Computed properties of Sr2MgGeN (P21/m)

Sr2MgGeN was derived from Sr2ZnGeN (P21/m) by replacing Zn by Mg.

PBEsol: plane-wave DFT (our DFT code), gave the structure
HSE12s: hybrid DFT (our DFT code), relaxed for itself
PET-OMat-S: machine-learned potential, relaxed for itself
r2SCAN: meta-GGA DFT (our DFT code), relaxed for itself

Computing times, on virtual CPUs of a shared AMD EPYC server
Method | k-points | One run
PBEsol (our DFT code) | 5×8×4 | 45 s on 1 CPU
r2SCAN (our DFT code) | 5×8×4 | 60 s on 1 CPU
HSE12s (our DFT code) | 5×8×4 | 73 s on 6 CPUs
PET-OMat-S | n/a | under 1 s on 1 CPU
One run is the wall time to compute the 10-atom cell from scratch, at fixed geometry with those k-points, plus any analysis of its bands, orbitals and charges, which differs between methods.

PBEsol: This metal's shear constants change too much with the k-mesh or smearing to give. HSE12s tends to make a metal's bands too wide and its moments too large, so a GGA is often nearer to measurement. HSE12s is a refit of the screened hybrid HSE06, with more exact exchange of half the range. The density of states is a broadened average over interpolated bands, and can be 20% or more from the value at the Fermi level itself.

Monoclinic, P21/m (No. 11), with a = 7.630 Å, b = 3.806 Å, c = 8.378 Å, β = 107.3°
N 2e (0.154, 1/4, 0.178)
Mg 2e (0.426, 1/4, 0.317)
Ge 2e (0.326, 1/4, 0.688)
Sr 2e (0.111, 3/4, 0.363), 2e (0.796, 1/4, 0.017)

At 0 K, PBEsol finds no imaginary vibration at the zone centre.

Property | Method and value
Formation energy (eV/atom) | PBEsol gives −0.576, PET-OMat-S gives −0.547, r2SCAN gives −0.642
Volume per atom (Å³) | PBEsol gives 23.23, HSE12s gives 24.57, PET-OMat-S gives 24.46, r2SCAN gives 24.52
Bulk modulus (GPa) | PBEsol gives 37, PET-OMat-S gives 37
Density of states at E_F (states/eV per atom) | PBEsol gives 0.53, HSE12s gives 0.42, r2SCAN gives 0.54
Highest phonon at Γ (cm⁻¹) | PBEsol gives 496, PET-OMat-S gives 495, r2SCAN gives 544

It has no band gap in PBEsol. It has none in HSE12s either. With 6×11×5 k-points in place of 5×8×4, PBEsol gives a density of states at E_F of 0.58 states/eV per atom. VdW-DF2 in the program VASP disagrees on the volume per atom, giving 26.31 Å³.